Relaxed structures: K3Ta2NbO9

Shear strain was applied to K3Ta2NbO9 between [100] and [001]. The strain is the decrease of the right angle between them, in hundredths of a radian. Only the atoms relaxed in the strained cells.

K3Ta2NbO9 (P4/mmm), +2.25% shear strain between [100] and [001], relaxed in PBEsol:
{"group": "P2/m", "cell": {"a": 3.986, "b": 3.986, "c": 11.958, "beta": 91.29}, "sites": [["K", "1e", 0.5, 0.5, 0], ["K", "2n", 0.4999, 0.5, 0.6659], ["Nb", "1c", 0, 0, 0.5], ["O", "1a", 0, 0, 0], ["O", "1f", 0, 0.5, 0.5], ["O", "1g", 0.5, 0, 0.5], ["O", "2m", 0.0003, 0, 0.3334], ["O", "2m", 0.4998, 0, 0.8332], ["O", "2n", 0.0002, 0.5, 0.1668], ["Ta", "2m", 0, 0, 0.1667]]}

K3Ta2NbO9 (P4/mmm), +4.5% shear strain between [100] and [001], relaxed in PBEsol:
{"group": "P2/m", "cell": {"a": 3.987, "b": 3.986, "c": 11.96, "beta": 92.58}, "sites": [["K", "1e", 0.5, 0.5, 0], ["K", "2n", 0.4999, 0.5, 0.6659], ["Nb", "1c", 0, 0, 0.5], ["O", "1a", 0, 0, 0], ["O", "1f", 0, 0.5, 0.5], ["O", "1g", 0.5, 0, 0.5], ["O", "2m", 0.0006, 0, 0.3334], ["O", "2m", 0.4996, 0, 0.8332], ["O", "2n", 0.0004, 0.5, 0.1668], ["Ta", "2m", 0.0001, 0, 0.1667]]}

K3Ta2NbO9 (P4/mmm), +6.75% shear strain between [100] and [001], relaxed in PBEsol:
{"group": "P2/m", "cell": {"a": 3.988, "b": 3.986, "c": 11.964, "beta": 93.87}, "sites": [["K", "1e", 0.5, 0.5, 0], ["K", "2n", 0.4999, 0.5, 0.6659], ["Nb", "1c", 0, 0, 0.5], ["O", "1a", 0, 0, 0], ["O", "1f", 0, 0.5, 0.5], ["O", "1g", 0.5, 0, 0.5], ["O", "2m", 0.0008, 0, 0.3334], ["O", "2m", 0.4994, 0, 0.8332], ["O", "2n", 0.0007, 0.5, 0.1668], ["Ta", "2m", 0.0001, 0, "1/6"]]}
